Crystal record: WNi3 (Pm-3n)

The starting structure is a calculated one from the Alexandria database (agm003263924).

Method
The geometry is from r2SCAN (our DFT code, 500 eV cutoff) under symmetry constraints. Values from the hybrid HSE06 (our DFT code), PBEsol (our DFT code) and the machine-learned potential PET-OMat-S follow a separate relaxation.

Computing times, on virtual CPUs of a shared AMD EPYC server
Method | k-points | One run
r2SCAN (our DFT code) | 9×9×9 | 28 s on 1 CPU
r2SCAN (VASP) | 9×9×9 | not given
PBEsol (our DFT code) | 9×9×9 | 16 s on 1 CPU
r2SCAN-L (VASP) | 9×9×9 | not given
r2SCAN+rVV10 (our DFT code) | 9×9×9 | 19 s on 1 CPU
HISS (our DFT code) | 9×9×9 | 32 s on 12 CPUs
HSE06 (our DFT code) | 9×9×9 | 29 s on 12 CPUs
PET-OMat-S | n/a | under 1 s on 1 CPU
One run is the wall time to compute the 8-atom cell from scratch, at fixed geometry with those k-points, plus any analysis of its bands, orbitals and charges, which differs between methods.

The properties listed below are for a state with no moment on Ni. HSE06 tends to make a metal's bands too wide and its moments too large, so a GGA is often nearer to measurement. The density of states is a broadened average over interpolated bands, and can be 20% or more from the value at the Fermi level itself.

Structure
The crystal is cubic (Pm-3n). Its primitive cell in extended XYZ format, in Å:
8
Lattice="4.5494 0 0 0 4.5494 0 0 0 4.5494" pbc="T T T"
Ni 1.137 0 2.275
Ni 3.412 0 2.275
Ni 2.275 3.412 0
Ni 2.275 1.137 0
Ni 0 2.275 3.412
Ni 0 2.275 1.137
W 0 0 0
W 2.275 2.275 2.275

Properties
Property | r2SCAN | HSE06 | PBEsol | PET-OMat-S
Formation energy (eV/atom) | −0.019 | 0.051 | −0.085 | −0.019
Volume per atom (Å³) | 11.77 | 11.66 | 11.69 | 12.09
Bulk modulus (GPa) | n/a | 271 | 270 | 242
Density of states at E_F (states/eV per atom) | 0.23 | 0.25 | 0.24 | n/a
Shear modulus (GPa) | n/a | 78 | 56 | 39
Highest phonon at Γ (cm⁻¹) | n/a | 420 | 422 | 400

It has no band gap in r2SCAN, and the states at the Fermi level are mainly W d and Ni d. It has none in HISS or HSE06 either.

Stability
At 0 K, PBEsol finds no imaginary vibration at the zone centre.